Computed properties of BaIn6AlGa (P4mm)

This crystal was modelled from BaIn6Ga2 (P4/mmm) by replacing 50% of the Ga by Al in an ordered pattern.

PBEsol: plane-wave DFT (our DFT code), gave the structure
HSE06: hybrid DFT (our DFT code), relaxed for itself
MACE-MPA-0: machine-learned potential, relaxed for itself
r2SCAN: meta-GGA DFT (our DFT code), relaxed for itself

Computing times, on virtual CPUs of a shared AMD EPYC server
Method | k-points | One run
PBEsol (our DFT code) | 7×7×3 | 31 s on 1 CPU
r2SCAN (our DFT code) | 7×7×3 | 36 s on 1 CPU
MS-B86bl (VASP) | 7×7×3 | not given
HSE06 (our DFT code) | 7×7×3 | 52 s on 6 CPUs
MACE-MPA-0 | n/a | under 1 s on 1 CPU
One run is the wall time to compute the 9-atom cell from scratch, at fixed geometry with those k-points, plus any analysis of its bands, orbitals and charges, which differs between methods.

HSE06 tends to make a metal's bands too wide and its moments too large, so a GGA is often nearer to measurement. The density of states is a broadened average over interpolated bands, and can be 20% or more from the value at the Fermi level itself.

Method | Formation energy (eV/atom) | Volume per atom (Å³) | Density of states within 0.4 eV of E_F (states/eV per atom)
PBEsol | −0.148 | 25.66 | 0.48
HSE06 | −0.153 | 26.70 | 0.42
MACE-MPA-0 | −0.139 | 27.30 | n/a
r2SCAN | −0.171 | 26.46 | 0.46

It has no band gap in PBEsol, and the states at the Fermi level are mainly In p and In s. It has none in HSE06 either.

At 0 K, PBEsol finds a vibration that is very soft or unstable.

The crystal is tetragonal (P4mm). Its primitive cell in extended XYZ format, in Å:
9
Lattice="4.608 0 0 0 4.608 0 0 0 10.8762" pbc="T T T"
Al 2.304 2.304 1.296
Ga 2.304 2.304 9.61
In 0 0 5.441
In 2.304 2.304 5.428
In 0 2.304 2.99
In 0 2.304 7.888
In 2.304 0 2.99
In 2.304 0 7.888
Ba 0 0 10.85